Crystal record: MoTiAlN (P63mc)

This crystal was derived from ZrTiAlN (P63mc; itself made from Ti2AlN by substitution) by replacing Zr by Mo.

The geometry is from PBEsol (our DFT code, 420 eV cutoff) under symmetry constraints. Values from the machine-learned potential PET-MAD-S 1.6 and LDA (Quantum ESPRESSO) follow a separate relaxation.

Computing times, on virtual CPUs of a shared Intel Xeon (Granite Rapids) server
Method | k-points | One run
PBEsol (our DFT code) | 13×13×3 | 39 s on 1 CPU
LDA (Quantum ESPRESSO) | 13×13×3 | not given
r2SCAN (our DFT code) | 13×13×3 | 2.6 min on 1 CPU
PET-MAD-S 1.6 | n/a | under 1 s on 1 CPU
One run is the wall time to compute the 8-atom cell from scratch, at fixed geometry with those k-points, plus any analysis of its bands, orbitals and charges, which differs between methods.

The resistivity is only the part that phonons cause in a perfect, ordered crystal, by the Boltzmann equation with harmonic phonons and no thermal expansion. In tests, half of 39 compounds measured 1.2 to 2 times PBEsol's, in part from their defects. A third measured more, carbides often several times as much, and a few somewhat less. The mean over directions is the inverse of the mean conductivity, and is near a polycrystal's value.

The crystal is hexagonal (P63mc). Its primitive cell in POSCAR format:
MoTiAlN
1.0
2.9686 0 0
-1.4843 2.5709 0
0 0 13.4359
N Al Ti Mo
2 2 2 2
Direct
0 0 0.0022
0 0 0.5022
0.3333 0.6667 0.7508
0.6667 0.3333 0.2508
0.3333 0.6667 0.0853
0.6667 0.3333 0.5853
0.6667 0.3333 0.9117
0.3333 0.6667 0.4117

Property | PBEsol | PET-MAD-S 1.6 | LDA
Formation energy (eV/atom) | −0.825 | −0.815 | −0.969
Volume per atom (Å³) | 12.82 | 13.04 | 12.54
Resistivity from phonons at 300 K (mean over directions), in μΩ cm | 39.7 | n/a | n/a
Bulk modulus (GPa) | 182 | 163 | n/a

It has no band gap in PBEsol, and the states at the Fermi level are mainly Ti d and Mo d.

At 0 K, PBEsol finds no imaginary vibration in a supercell of 144 atoms.